Computed properties of NaScZn4As4 (P2/m)

This crystal was built from NaScZn4N4 (P2/m; itself made from CaZn2N2 by substitution) by replacing N by As.

How was it computed?
Structure relaxed by PBEsol in a DFT program. Also run on that structure: the hybrid HSE06. Relaxed separately: the machine-learned potential PET-OMat-S and r2SCAN.

Computing times, on virtual CPUs of a shared Intel Xeon (Granite Rapids) server
Method | k-points | One run
PBEsol | 4×7×4 | 1.8 min on 1 CPU
r2SCAN | 4×7×4 | 74 s on 1 CPU
HSE06 | 2×4×2 | 6.4 min on 1 CPU
PET-OMat-S | n/a | under 1 s on 1 CPU
One run is the wall time to compute the 10-atom cell from scratch, at fixed geometry with those k-points, plus any analysis of its bands, orbitals and charges, which differs between methods.

Where are the atoms?
data_NaScZn4As4
_symmetry_space_group_name_H-M 'P2/m'
_symmetry_Int_Tables_number 10
_cell_length_a 6.664
_cell_length_b 4.048
_cell_length_c 7.076
_cell_angle_alpha 90
_cell_angle_beta 91.34
_cell_angle_gamma 90
loop_
_atom_site_label
_atom_site_fract_x
_atom_site_fract_y
_atom_site_fract_z
As1 0.2702 0.5 0.1558
As2 0.2392 0 0.6766
Na1 0.5 0.5 0.5
Sc1 0.5 0 0
Zn1 0.1184 0.5 0.8323
Zn2 0.1454 0 0.3336

Sc has 6 As at 2.78 to 2.84 Å.

What does the calculation predict?
Property | PBEsol | HSE06 | PET-OMat-S | r2SCAN
Band gap (eV) | 0.00 | 0.46 | n/a | 0.20
Formation energy (eV/atom) | −0.458 | n/a | −0.473 | −0.608
Volume per atom (Å³) | 19.08 | n/a | 20.12 | 19.50
Bulk modulus (GPa) | 66 | n/a | 59 | 67
Shear modulus (GPa) | n/a | n/a | 34 | 41
Debye temperature from elasticity (K) | n/a | n/a | 312 | 341
Highest TO phonon at Γ (cm⁻¹) | 232 | n/a | 221 | 231

It has no band gap in PBEsol.

What is known of its stability?
At 0 K, PBEsol finds no imaginary vibration at the zone centre.